Relaxed structures: In5N2As3

Biaxial strain was applied to In5N2As3 in the (001) plane. Positive strain is tensile. Indices refer to the conventional cell of the ordered crystal (C2). The atoms and the rest of the lattice relaxed, so that the only stress is the imposed one.

In5N2As3 (C2), relaxed in PBEsol (Quantum ESPRESSO):
{"group": "C2", "cell": {"a": 12.377, "b": 5.645, "c": 8.809, "beta": 133.9}, "sites": [["As", "2b", 0, 0.7963, 0.5], ["As", "4c", 0.0904, 0.2988, 0.2801], ["In", "2a", 0, 0.971, 0], ["In", "4c", 0.1377, 0.5474, 0.8468], ["In", "4c", 0.2104, 0.0971, 0.6339], ["N", "4c", 0.1964, 0.798, 0.0859]]}

In5N2As3 (C2), relaxed in LAK (VASP):
{"group": "C2", "cell": {"a": 12.648, "b": 5.741, "c": 9.001, "beta": 134.1}, "sites": [["As", "2b", 0, 0.7978, 0.5], ["As", "4c", 0.0905, 0.2985, 0.282], ["In", "2a", 0, 0.9743, 0], ["In", "4c", 0.137, 0.5476, 0.8464], ["In", "4c", 0.2112, 0.0951, 0.6349], ["N", "4c", 0.1964, 0.7977, 0.0866]]}

In5N2As3 (C2), -0.5% biaxial strain in the (001) plane, relaxed in PBEsol (Quantum ESPRESSO):
{"group": "C2", "cell": {"a": 12.315, "b": 5.617, "c": 8.792, "beta": 133.49}, "sites": [["As", "2b", 0, 0.7955, 0.5], ["As", "4c", 0.0907, 0.2981, 0.2806], ["In", "2a", 0, 0.9712, 0], ["In", "4c", 0.1374, 0.5479, 0.8466], ["In", "4c", 0.2103, 0.0977, 0.6339], ["N", "4c", 0.1966, 0.7979, 0.0861]]}

In5N2As3 (C2), -0.5% biaxial strain in the (001) plane, relaxed in LAK (VASP):
{"group": "C2", "cell": {"a": 12.586, "b": 5.712, "c": 8.984, "beta": 133.72}, "sites": [["As", "2b", 0, 0.797, 0.5], ["As", "4c", 0.091, 0.298, 0.2826], ["In", "2a", 0, 0.9746, 0], ["In", "4c", 0.1366, 0.5478, 0.8464], ["In", "4c", 0.211, 0.0956, 0.6351], ["N", "4c", 0.1966, 0.7978, 0.0866]]}

In5N2As3 (C2), -0.5% biaxial strain in the (001) plane, relaxed in LDA (SIESTA):
{"group": "C2", "cell": {"a": 12.257, "b": 5.583, "c": 8.752, "beta": 133.57}, "sites": [["As", "2b", 0, 0.7955, 0.5], ["As", "4c", 0.0906, 0.2979, 0.2806], ["In", "2a", 0, 0.9711, 0], ["In", "4c", 0.1374, 0.5481, 0.8464], ["In", "4c", 0.2105, 0.0976, 0.6342], ["N", "4c", 0.1965, 0.7981, 0.0859]]}

In5N2As3 (C2), -1% biaxial strain in the (001) plane, relaxed in PBEsol (Quantum ESPRESSO):
{"group": "C2", "cell": {"a": 12.253, "b": 5.589, "c": 8.776, "beta": 133.08}, "sites": [["As", "2b", 0, 0.7945, 0.5], ["As", "4c", 0.0911, 0.2974, 0.2812], ["In", "2a", 0, 0.9714, 0], ["In", "4c", 0.1371, 0.5484, 0.8464], ["In", "4c", 0.2101, 0.0984, 0.634], ["N", "4c", 0.1967, 0.7978, 0.0862]]}

In5N2As3 (C2), -1% biaxial strain in the (001) plane, relaxed in LAK (VASP):
{"group": "C2", "cell": {"a": 12.523, "b": 5.683, "c": 8.966, "beta": 133.32}, "sites": [["As", "2b", 0, 0.7962, 0.5], ["As", "4c", 0.0912, 0.2974, 0.283], ["In", "2a", 0, 0.975, 0], ["In", "4c", 0.1364, 0.5482, 0.8463], ["In", "4c", 0.211, 0.0961, 0.6352], ["N", "4c", 0.1967, 0.7977, 0.0867]]}

In5N2As3 (C2), -1% biaxial strain in the (001) plane, relaxed in LDA (SIESTA):
{"group": "C2", "cell": {"a": 12.196, "b": 5.555, "c": 8.736, "beta": 133.16}, "sites": [["As", "2b", 0, 0.7946, 0.5], ["As", "4c", 0.091, 0.2973, 0.2811], ["In", "2a", 0, 0.9713, 0], ["In", "4c", 0.1371, 0.5486, 0.8463], ["In", "4c", 0.2104, 0.0982, 0.6342], ["N", "4c", 0.1967, 0.7979, 0.0861]]}

In5N2As3 (C2), -1.5% biaxial strain in the (001) plane, relaxed in PBEsol (Quantum ESPRESSO):
{"group": "C2", "cell": {"a": 12.191, "b": 5.56, "c": 8.761, "beta": 132.67}, "sites": [["As", "2b", 0, 0.7935, 0.5], ["As", "4c", 0.0915, 0.2967, 0.2817], ["In", "2a", 0, 0.9718, 0], ["In", "4c", 0.1368, 0.5489, 0.8463], ["In", "4c", 0.21, 0.0991, 0.6341], ["N", "4c", 0.1969, 0.7976, 0.0864]]}

In5N2As3 (C2), -1.5% biaxial strain in the (001) plane, relaxed in LAK (VASP):
{"group": "C2", "cell": {"a": 12.46, "b": 5.655, "c": 8.949, "beta": 132.94}, "sites": [["As", "2b", 0, 0.7956, 0.5], ["As", "4c", 0.0913, 0.2967, 0.2834], ["In", "2a", 0, 0.9755, 0], ["In", "4c", 0.1363, 0.5488, 0.846], ["In", "4c", 0.2111, 0.0964, 0.6354], ["N", "4c", 0.1967, 0.7975, 0.0867]]}

In5N2As3 (C2), -1.5% biaxial strain in the (001) plane, relaxed in LDA (SIESTA):
{"group": "C2", "cell": {"a": 12.134, "b": 5.527, "c": 8.721, "beta": 132.75}, "sites": [["As", "2b", 0, 0.7936, 0.5], ["As", "4c", 0.0913, 0.2966, 0.2816], ["In", "2a", 0, 0.9716, 0], ["In", "4c", 0.1368, 0.5492, 0.8461], ["In", "4c", 0.2102, 0.0989, 0.6343], ["N", "4c", 0.1969, 0.7978, 0.0863]]}

In5N2As3 (C2), -1.5% biaxial strain in the (001) plane, other dimensions held, relaxed in PBEsol (Quantum ESPRESSO):
{"group": "C2", "cell": {"a": 12.191, "b": 5.56, "c": 8.746, "beta": 133.47}, "sites": [["As", "2b", 0, 0.7936, 0.5], ["As", "4c", 0.091, 0.2975, 0.2802], ["In", "2a", 0, 0.9706, 0], ["In", "4c", 0.1373, 0.5486, 0.8466], ["In", "4c", 0.2096, 0.0992, 0.6329], ["N", "4c", 0.1969, 0.7976, 0.0863]]}

In5N2As3 (C2), -1.5% biaxial strain in the (001) plane, other dimensions held, relaxed in LAK (VASP):
{"group": "C2", "cell": {"a": 12.46, "b": 5.655, "c": 8.937, "beta": 133.67}, "sites": [["As", "2b", 0, 0.795, 0.5], ["As", "4c", 0.091, 0.2975, 0.2822], ["In", "2a", 0, 0.9746, 0], ["In", "4c", 0.1367, 0.5487, 0.8466], ["In", "4c", 0.2103, 0.0964, 0.6338], ["N", "4c", 0.1969, 0.7977, 0.0871]]}

In5N2As3 (C2), -1.5% biaxial strain in the (001) plane, other dimensions held, relaxed in LDA (SIESTA):
{"group": "C2", "cell": {"a": 12.134, "b": 5.527, "c": 8.706, "beta": 133.55}, "sites": [["As", "2b", 0, 0.7938, 0.5], ["As", "4c", 0.0909, 0.2973, 0.2803], ["In", "2a", 0, 0.9705, 0], ["In", "4c", 0.1372, 0.5488, 0.8464], ["In", "4c", 0.2099, 0.099, 0.6333], ["N", "4c", 0.1968, 0.7978, 0.0861]]}
